Relaxed structures: ZrFeNi4

In ZrFeNi4, one Ni atom in 16 was replaced by Cu or Pt. All runs used one cell of 24 atoms, in which the atoms and the lattice relaxed.

ZrFeNi4 (F-43m), spin-polarized, relaxed in r2SCAN+rVV10:
{"group": "F-43m", "cell": {"a": 6.68}, "sites": [["Fe", "4d", 0.25, 0.25, 0.75], ["Ni", "16e", 0.1239, 0.1239, 0.3761], ["Zr", "4a", 0, 0, 0]]}

Cu substituting for Ni in ZrFeNi4 (F-43m), 1 in 16, spin-polarized, relaxed in r2SCAN:
{"group": "R3m", "cell": {"a": 9.497, "c": 11.61}, "sites": [["Cu", "3a", 0, 0, 0.6253], ["Fe", "3a", 0, 0, 0.2514], ["Fe", "9b", 0.1675, 0.3349, 0.5832], ["Ni", "9b", 0.0838, 0.1675, 0.7959], ["Ni", "9b", 0.1649, 0.0825, 0.4572], ["Ni", "9b", 0.1683, 0.3367, 0.957], ["Ni", "18c", 0.0836, 0.4152, 0.7905], ["Zr", "3a", 0, 0, 0.0049], ["Zr", "9b", 0.1674, 0.3348, 0.3319]]}

Cu substituting for Ni in ZrFeNi4 (F-43m), 1 in 16, spin-polarized, relaxed in PBEsol:
{"group": "R3m", "cell": {"a": 9.43, "c": 11.505}, "sites": [["Cu", "3a", 0, 0, 0.6237], ["Fe", "3a", 0, 0, 0.2501], ["Fe", "9b", 0.169, 0.338, 0.5845], ["Ni", "9b", 0.0003, 0.5001, 0.6239], ["Ni", "9b", 0.0841, 0.1682, 0.7923], ["Ni", "9b", 0.1657, 0.0829, 0.4572], ["Ni", "18c", 0.0838, 0.4159, 0.7918], ["Zr", "3a", 0, 0, 0.001], ["Zr", "9b", 0.002, 0.501, 0.0002]]}

Cu substituting for Ni in ZrFeNi4 (F-43m), 1 in 16, spin-polarized, relaxed in r2SCAN+rVV10:
{"group": "R3m", "cell": {"a": 9.465, "c": 11.57}, "sites": [["Cu", "3a", 0, 0, 0.6253], ["Fe", "3a", 0, 0, 0.2516], ["Fe", "9b", 0.1674, 0.3348, 0.5831], ["Ni", "9b", 0.0838, 0.1676, 0.7958], ["Ni", "9b", 0.165, 0.0825, 0.4572], ["Ni", "9b", 0.1683, 0.3367, 0.957], ["Ni", "18c", 0.0836, 0.4152, 0.7905], ["Zr", "3a", 0, 0, 0.0046], ["Zr", "9b", 0.1674, 0.3348, 0.332]]}

Pt substituting for Ni in ZrFeNi4 (F-43m), 1 in 16, spin-polarized, relaxed in r2SCAN:
{"group": "R3m", "cell": {"a": 9.466, "c": 11.908}, "sites": [["Fe", "3a", 0, 0, 0.2436], ["Fe", "9b", 0.1718, 0.3437, 0.5727], ["Ni", "9b", 0.0014, 0.5007, 0.6267], ["Ni", "9b", 0.084, 0.1679, 0.8012], ["Ni", "9b", 0.1662, 0.0831, 0.4533], ["Ni", "18c", 0.0838, 0.4157, 0.7954], ["Pt", "3a", 0, 0, 0.625], ["Zr", "3a", 0, 0, 0.0036], ["Zr", "9b", 0.0028, 0.5014, 0.9979]]}

Pt substituting for Ni in ZrFeNi4 (F-43m), 1 in 16, spin-polarized, relaxed in PBEsol:
{"group": "R3m", "cell": {"a": 9.415, "c": 11.761}, "sites": [["Fe", "3a", 0, 0, 0.2476], ["Fe", "9b", 0.1714, 0.3428, 0.5748], ["Ni", "9b", 0.0018, 0.5009, 0.6262], ["Ni", "9b", 0.084, 0.168, 0.7998], ["Ni", "9b", 0.1665, 0.0832, 0.4528], ["Ni", "18c", 0.0836, 0.4156, 0.7947], ["Pt", "3a", 0, 0, 0.6246], ["Zr", "3a", 0, 0, 0.0043], ["Zr", "9b", 0.0024, 0.5012, 0.9982]]}

Pt substituting for Ni in ZrFeNi4 (F-43m), 1 in 16, spin-polarized, relaxed in r2SCAN+rVV10:
{"group": "R3m", "cell": {"a": 9.439, "c": 11.857}, "sites": [["Fe", "3a", 0, 0, 0.2445], ["Fe", "9b", 0.1716, 0.3433, 0.5732], ["Ni", "9b", 0.0013, 0.5007, 0.6265], ["Ni", "9b", 0.084, 0.1679, 0.8011], ["Ni", "9b", 0.1662, 0.0831, 0.4531], ["Ni", "18c", 0.0838, 0.4157, 0.7952], ["Pt", "3a", 0, 0, 0.6248], ["Zr", "3a", 0, 0, 0.0039], ["Zr", "9b", 0.0025, 0.5012, 0.998]]}
